Relaxed structures: PdNi

Films of PdNi with (11-20) faces were cut to different thicknesses. Each has the bulk's composition, and bare surfaces. The in-plane lattice was held at the bulk's, and all atoms relaxed.

The (11-20) surface of PdNi (P-6m2), 5.3 Å film, spin-polarized, relaxed in PBEsol (VASP):
8
Lattice="4.1698 0 0 0 4.6023 0 0 0 16.9778" pbc="T T F"
Pd 2.085 3.888 6.422
Ni 0 0.661 6.892
Ni 0 3.05 7.733
Pd 2.085 1.605 7.811
Ni 0 0.749 9.245
Pd 2.085 3.907 9.167
Ni 0 2.962 10.086
Pd 2.085 1.586 10.556

The (11-20) surface of PdNi (P-6m2), 6.6 Å film, spin-polarized, relaxed in PBEsol (VASP):
10
Lattice="4.1698 0 0 0 4.6023 0 0 0 18.3038" pbc="T T F"
Pd 2.085 3.874 6.46
Ni 0 0.619 6.842
Pd 2.085 1.592 7.752
Ni 0 3.054 7.867
Ni 0 0.845 9.152
Pd 2.085 3.889 9.152
Ni 0 3.054 10.437
Pd 2.085 1.592 10.551
Ni 0 0.619 11.462
Pd 2.085 3.874 11.844

The (11-20) surface of PdNi (P-6m2), 8.0 Å film, spin-polarized, relaxed in PBEsol (VASP):
12
Lattice="4.1698 0 0 0 4.6023 0 0 0 19.6297" pbc="T T F"
Pd 2.085 3.864 6.433
Ni 0 0.59 6.894
Pd 2.085 1.588 7.759
Ni 0 3.018 7.88
Pd 2.085 3.906 9.112
Ni 0 0.841 9.229
Ni 0 3.142 10.401
Pd 2.085 1.605 10.518
Ni 0 0.717 11.749
Pd 2.085 3.889 11.87
Ni 0 2.892 12.736
Pd 2.085 1.563 13.197

The (11-20) surface of PdNi (P-6m2), 9.3 Å film, spin-polarized, relaxed in PBEsol (VASP):
14
Lattice="4.1698 0 0 0 4.6023 0 0 0 20.9556" pbc="T T F"
Pd 2.085 3.848 6.446
Ni 0 0.568 6.901
Pd 2.085 1.574 7.74
Ni 0 3.004 7.905
Pd 2.085 3.899 9.124
Ni 0 0.831 9.241
Pd 2.085 1.617 10.478
Ni 0 3.149 10.478
Ni 0 0.831 11.715
Pd 2.085 3.899 11.832
Ni 0 3.004 13.051
Pd 2.085 1.574 13.216
Ni 0 0.568 14.055
Pd 2.085 3.848 14.51
